Relaxed structures: TaMoPt4Si6

One point defect at a time was put into TaMoPt4Si6: Si vacancy (site 1 of 6); Mo-on-Pt antisite (site 2 of 4). The perfect cell has 24 atoms. Its lattice was held, and the atoms relaxed.

A neutral Si vacancy (site 1 of 6) in TaMoPt4Si6 (Pm), 24-atom cell, relaxed in PBE (VASP):
23
Lattice="-5.5316 3.5549 0.0064 5.5316 3.5549 -0.0064 0.0107 -3.5549 -9.2922" pbc="T T T"
Pt -2.729 1.777 -9.037
Pt 2.77 1.777 -9.042
Si -4.672 0.004 -8.137
Si 0.859 -0.004 -8.143
Si -1.005 -1.777 -7.284
Si -1.041 1.777 -7.224
Pt -2.773 -0.032 -6.617
Pt 2.758 0.032 -6.623
Ta -0.022 -0.043 -5.589
Ta -0.022 3.598 -5.589
Si -3.581 1.777 -5.17
Si 1.746 1.777 -5.111
Si 4.599 1.777 -3.912
Mo 2.781 3.509 -3.653
Mo -2.75 3.601 -3.647
Pt 0.012 0.116 -2.712
Pt 0.012 3.439 -2.712
Si -3.851 1.777 -2.166
Si 1.772 1.777 -2.091
Si -1.887 3.516 -1.211
Si 3.645 3.593 -1.218
Pt 0.012 1.777 -0.317
Pt 0.014 5.332 -0.305

A neutral Mo-on-Pt antisite (site 2 of 4) in TaMoPt4Si6 (Pm), 24-atom cell, relaxed in PBE (VASP):
24
Lattice="-5.5316 3.5549 0.0064 5.5316 3.5549 -0.0064 0.0107 -3.5549 -9.2922" pbc="T T T"
Pt -2.821 1.777 -9.027
Pt 2.711 1.777 -9.028
Si -4.674 0.05 -8.129
Si 0.858 -0.05 -8.136
Si -0.926 -1.777 -7.349
Si -1.021 1.777 -7.247
Pt -2.747 -0.025 -6.63
Pt 2.784 0.025 -6.636
Ta -0.001 0.007 -5.573
Ta -0.001 3.548 -5.573
Si -3.647 1.777 -5.252
Si 1.878 1.777 -5.215
Si 4.534 1.777 -4.04
Si -0.922 1.777 -3.912
Mo -2.745 3.541 -3.652
Mo 2.786 3.568 -3.658
Pt 0.036 -0.066 -2.652
Pt 0.036 3.621 -2.652
Si 1.756 1.777 -2.081
Si -3.764 1.777 -2.039
Si 3.634 3.527 -1.152
Si -1.898 3.583 -1.145
Mo -0.121 1.777 -0.468
Pt -0.049 5.332 -0.256
